Computed properties of Cu2AsF (P-4m2)

Cu2AsF was built from Cu2NF (C2; itself made from CuO by substitution) by replacing N by As.

How was it computed?
We optimised the atoms and lattice with plane-wave PBE in VASP, keeping the symmetry. For comparison we relaxed it with the machine-learned potential PET-MAD-S 1.6 and PBE+D3(BJ) (GPAW).

Computing times, on virtual CPUs of a shared server
Method | k-points | One run
PBE (VASP) | 11×11×6 | not given
PBE+D3(BJ) (GPAW) | 11×11×6 | 96 s on 2 CPUs
r2SCAN+D3(BJ) (GPAW) | 11×11×6 | 2.5 min on 4 CPUs
PET-MAD-S 1.6 | n/a | under 1 s on 1 CPU
One run is the wall time to compute the 4-atom cell from scratch, at fixed geometry with those k-points, plus any analysis of its bands, orbitals and charges, which differs between methods.

A machine-learned potential finds that this structure, once disturbed, distorts and gains at least 90 meV per atom. The density of states is a broadened average over interpolated bands, and can be 20% or more from the value at the Fermi level itself. The Fermi velocity is from interpolated bands, which at times puts it 10 to 20% too low.

Where are the atoms?
data_Cu2AsF
_symmetry_space_group_name_H-M 'P-4m2'
_symmetry_Int_Tables_number 115
_cell_length_a 3.074
_cell_length_b 3.074
_cell_length_c 6.715
_cell_angle_alpha 90
_cell_angle_beta 90
_cell_angle_gamma 90
loop_
_atom_site_label
_atom_site_fract_x
_atom_site_fract_y
_atom_site_fract_z
As1 0.5 0.5 0.5
F1 0.5 0.5 0
Cu1 0 0.5 0.2318

What does the calculation predict?
Formation energy (eV/atom): PBE gives −0.427, PET-MAD-S 1.6 gives −0.469, PBE+D3(BJ) gives −0.333
Volume per atom (Å³): PBE gives 15.86, PET-MAD-S 1.6 gives 15.23, PBE+D3(BJ) gives 14.72
Density of states at E_F (states/eV per atom): PBE gives 0.28, PBE+D3(BJ) gives 0.24
Highest phonon at Γ (cm⁻¹): PBE gives 267, PET-MAD-S 1.6 gives 284
Mean Fermi velocity (10⁵ m/s): PBE gives 5.9, PBE+D3(BJ) gives 6.7

It has no band gap in PBE, and the states at the Fermi level are mainly Cu d and As p.

What is known of its stability?
At 0 K, PBE finds no imaginary vibration at the zone centre, though local-orbital vdW-DF-cx in the program SIESTA finds almost no stiffness against one strain.